Crystal record: Ta2Fe2Ir3Rh (Fmmm)

Ta2Fe2Ir3Rh was derived from TaMnIr2 (P4/mmm) by replacing 25% of the Ir by Rh in an ordered pattern, then replacing Mn by Fe.

Method
r2SCAN: meta-GGA DFT (our DFT code), gave the structure
HSE06: hybrid DFT (our DFT code), relaxed for itself
PBEsol: plane-wave DFT (our DFT code), relaxed for itself

Computing times, on virtual CPUs of a shared AMD EPYC server
Method | k-points | One run
r2SCAN (our DFT code) | 9×9×9 | 1.7 min on 2 CPUs
PBEsol (our DFT code) | 9×9×9 | 2.1 min on 1 CPU
HLE17 (VASP) | 9×9×9 | not given
r2SCAN (our DFT code, second run) | 9×9×9 | 60 s on 2 CPUs
HSE06 (our DFT code) | 7×7×7 | 59 s on 12 CPUs
One run is the wall time to compute the 8-atom cell from scratch, at fixed geometry with those k-points, plus any analysis of its bands, orbitals and charges, which differs between methods.

r2SCAN tends to overstate a metal's moments. HSE06 tends to make a metal's bands too wide and its moments too large, so a GGA is often nearer to measurement. The density of states is a broadened average over interpolated bands, and can be 20% or more from the value at the Fermi level itself. Bulk Ta2Fe2Ir3Rh was computed with parallel spins. At its relaxed geometry under PBEsol, the lower of two antiparallel starts ends within 15 meV per magnetic atom, so the true order is left open. That test may not hold for r2SCAN, which finds much larger moments.

Structure
{"space_group": "Fmmm (No. 69)", "abc_angstrom": [7.398, 7.891, 7.896], "angles": [90, 90, 90], "sites": [["Fe", "8e", 0.25, 0.25, 0], ["Ta", "8d", 0.25, 0, 0.25], ["Rh", "4b", 0, 0, 0.5], ["Ir", "4a", 0, 0, 0], ["Ir", "8c", 0, 0.25, 0.25]]}

Stability
At 0 K, r2SCAN finds no imaginary vibration at the zone centre.

Properties
Property | r2SCAN | HSE06 | PBEsol
Formation energy (eV/atom) | −0.495 | −0.642 | −0.483
Spin moment per atom (μB) | 0.66 | 0.71 | 0.28
Volume per atom (Å³) | 14.41 | 14.51 | 13.80
Bulk modulus (GPa) | n/a | n/a | 286
Density of states at E_F (states/eV per atom) | 0.54 | 0.21 | 0.75
Shear modulus (GPa) | n/a | n/a | 169

It has no band gap in r2SCAN, and the states at the Fermi level are mainly Fe d and Ir d. It has none in HSE06 either.